Relaxed structures: Cd2Zn3S3Te2

The amount of In in Cd2Zn3S3Te2 was varied, by putting it in place of one Cd atom (next to 1 S and 3 Te) in cells of 30 and 20 atoms. In each cell the atoms and the lattice relaxed.

In substituting for Cd (next to 1 S and 3 Te) in Cd2Zn3S3Te2 (R3m), 16.7% In, relaxed in PBE:
30
Lattice="6.2835 -3.6278 0.0038 6.2805 3.6226 0.0019 -2.0866 1.2047 17.3902" pbc="T T T"
S 4.19 -0.002 2.52
S 8.377 -0.004 2.511
S 6.282 3.62 2.52
Zn 4.189 -2.419 3.116
Zn 2.094 1.208 3.115
Zn 6.285 1.204 3.126
Te 4.182 -2.414 5.819
Te 2.086 1.211 5.817
Te 6.277 1.208 5.838
Zn 2.096 -1.202 6.796
Zn 6.277 -1.216 6.798
Zn 4.174 2.423 6.788
Te 6.289 -1.256 9.494
Te 2.137 -1.192 9.493
Te 4.145 2.439 9.48
Cd 4.194 -2.422 10.933
Cd 2.099 1.204 10.931
In 6.273 1.211 10.852
S 2.11 1.2 13.446
S 10.484 1.193 13.45
S 6.3 1.195 13.472
Zn 0.016 0.005 14.112
Zn 4.191 -0.018 14.114
Zn 8.402 -0.019 14.119
S 0.012 0.001 16.464
S 4.193 -0.012 16.466
S 8.389 -0.011 16.47
Cd 2.107 1.204 17.34
Cd 6.288 1.202 17.321
Cd 10.479 1.195 17.343

In substituting for Cd (next to 1 S and 3 Te) in Cd2Zn3S3Te2 (R3m), 25% In, spin-polarized, relaxed in PBE:
20
Lattice="-4.1742 0 0 2.0871 -3.6149 0 -2.0871 -1.205 35.1247" pbc="T T T"
S -2.087 -3.615 2.4
Zn 0 -2.41 3.014
Te 0 -2.41 5.718
Zn -2.087 -1.205 6.693
Te -2.087 -1.205 9.403
In 0 -2.41 11.025
S 0 -2.41 13.758
Zn -2.087 -3.615 14.437
S -2.087 -3.615 16.778
Cd -4.174 -2.41 17.654
S -4.174 -2.41 20.218
Zn -2.087 -1.205 20.867
Te -2.087 -1.205 23.539
Zn -2.087 -3.615 24.537
Te -2.087 -3.615 27.186
Cd -2.087 -1.205 28.536
S -2.087 -1.205 31.079
Zn -4.174 -2.41 31.724
S -4.174 -2.41 34.085
Cd -2.087 -1.205 34.941
